Relaxed structures: Sn2GeSeTe2

Films of Sn2GeSeTe2 with (010) faces were cut to different thicknesses. Each has the bulk's composition, and bare surfaces. Indices refer to the conventional cell of the ordered crystal (P21/m). The in-plane lattice was held at the bulk's, and all atoms relaxed.

The (010) surface of Sn2GeSeTe2 (P21/m), 4.3 Å film, relaxed in PBE (VASP):
12
Lattice="10.7608 -0.001 0 -0.0581 7.5472 0 0 0 15.1741" pbc="T T F"
Te 6.934 6.973 6.412
Te 0.085 1.892 6.498
Se 3.67 4.372 6.731
Sn 8.803 4.394 6.668
Sn 1.857 6.844 6.783
Ge 5.359 1.97 6.9
Ge 5.344 5.576 8.274
Sn 8.846 0.702 8.391
Se 7.033 3.174 8.443
Sn 1.9 3.153 8.506
Te 10.617 5.654 8.676
Te 3.769 0.574 8.762

The (010) surface of Sn2GeSeTe2 (P21/m), 6.5 Å film, relaxed in PBE (VASP):
18
Lattice="10.7608 -0.001 0 -0.0581 7.5472 0 0 0 17.3481" pbc="T T F"
Te 0.155 1.763 6.434
Te 7.042 6.824 6.54
Sn 8.595 4.518 6.557
Sn 1.661 7.023 6.556
Se 3.841 4.199 6.745
Ge 5.251 2.322 6.82
Te 3.741 0.519 8.674
Sn 8.915 0.638 8.674
Sn 1.868 3.057 8.674
Se 7.107 3.18 8.674
Ge 5.407 5.603 8.674
Te 10.648 5.553 8.674
Ge 5.251 2.322 10.528
Se 3.841 4.199 10.603
Sn 8.595 4.518 10.791
Te 7.042 6.824 10.808
Sn 1.661 7.023 10.792
Te 0.155 1.763 10.914

The (010) surface of Sn2GeSeTe2 (P21/m), 8.7 Å film, relaxed in PBE (VASP):
24
Lattice="10.7608 -0.001 0 -0.0581 7.5472 0 0 0 19.5222" pbc="T T F"
Te 0.09 1.918 6.285
Te 6.901 6.934 6.347
Se 3.763 4.368 6.625
Sn 8.669 4.467 6.608
Sn 1.741 6.999 6.587
Ge 5.289 2.203 6.846
Sn 8.813 0.757 8.276
Sn 1.842 3.199 8.34
Ge 5.306 5.672 8.262
Se 7.039 3.187 8.491
Te 3.712 0.583 8.612
Te 10.637 5.686 8.553
Te 6.991 6.963 10.911
Te 0.066 1.861 10.969
Se 3.664 4.359 11.031
Sn 8.861 4.347 11.182
Sn 1.889 6.789 11.246
Ge 5.396 1.874 11.26
Ge 5.414 5.343 12.676
Sn 8.962 0.547 12.935
Sn 2.034 3.079 12.914
Se 6.94 3.178 12.897
Te 3.801 0.612 13.175
Te 10.613 5.628 13.237
